Relaxed structures: BaSrBi

In BaSrBi, every Ba atom was replaced by Ca, Rb or La. Each began in the structure of BaSrBi, and the atoms and the lattice relaxed within its symmetry.

CaSrBi (Imm2), held on the lattice of BaSrBi, relaxed in PBEsol (VASP):
{"group": "Imm2", "cell": {"a": 5.131, "b": 5.18, "c": 18.391}, "sites": [["Bi", "2a", 0, 0, 0.1334], ["Bi", "2a", 0, 0, 0.8651], ["Ca", "2a", 0, 0, 0.6738], ["Ca", "2b", 0, 0.5, 0.005], ["Sr", "2a", 0, 0, 0.3223], ["Sr", "2b", 0, 0.5, 0.5004]]}
